Hf2ZrTiSe8 (P3m1)

This crystal was modelled from Hf2ZrSnSe8 (P3m1; itself made from HfSe2 by substitution) by replacing Sn by Ti.

r2SCAN+D3(BJ): meta-GGA DFT, gave the structure
HSE06+D3(BJ): hybrid DFT, relaxed for itself
rVV10: plane-wave DFT, relaxed for itself
HISS+SOC: hybrid DFT, at the r2SCAN+D3(BJ) geometry

Computing times, on virtual CPUs of a shared Intel Xeon server
Method | k-points | One run
r2SCAN+D3(BJ) | 9×9×1 | 1.9 min on 1 CPU
rVV10 | 9×9×1 | 74 s on 1 CPU
HISS+SOC | 5×5×1 | 5.3 min on 8 CPUs
HSE06+D3(BJ) | 4×4×1 | 87 s on 2 CPUs
One run is the wall time to compute the 12-atom cell from scratch, at fixed geometry with those k-points, plus any analysis of its bands, orbitals and charges, which differs between methods. Semilocal runs correct the energies, forces and stresses of HSE06+D3(BJ) for a coarse k-mesh, and a single run's time leaves them out.

HSE06+D3(BJ): In tests on layered crystals, this functional made a layer's own lattice about 1% too small, and put the layers about 3% too close. HISS is a doubly range-separated hybrid on PBE, with exact exchange only at middle range. The HSE06+D3(BJ) k-mesh is coarse, which can put its gap about 0.05 eV off.

The crystal is trigonal (P3m1). Its primitive cell in POSCAR format:
Hf2ZrTiSe8
1.0
1.8576 0 3.2175
1.8576 0 -3.2175
0 24.5735 0
Se Zr Ti Hf
8 1 1 2
Direct
0.6667 0.3333 0.191
0.3333 0.6667 0.0686
0.6667 0.3333 0.4325
0.3333 0.6667 0.3087
0.6667 0.3333 0.6862
0.3333 0.6667 0.5605
0.6667 0.3333 0.9385
0.3333 0.6667 0.8141
0 0 0.0035
0 0 0.2498
0 0 0.4965
0 0 0.7501

At 0 K, r2SCAN+D3(BJ) finds no imaginary vibration at the zone centre, though rVV10 finds it unstable, with imaginary vibration at the zone centre (down to 26i cm⁻¹).

Property | Method and value
Band gap (eV) | r2SCAN+D3(BJ) gives 0.29, HSE06+D3(BJ) gives 0.37, rVV10 gives 0.04, HISS+SOC gives 0.86
Formation energy (eV/atom) | r2SCAN+D3(BJ) gives −1.482, HSE06+D3(BJ) gives −1.457, rVV10 gives −1.225
Volume per atom (Å³) | r2SCAN+D3(BJ) gives 24.48, HSE06+D3(BJ) gives 23.00, rVV10 gives 25.03
Highest phonon at Γ (cm⁻¹) | r2SCAN+D3(BJ) gives 278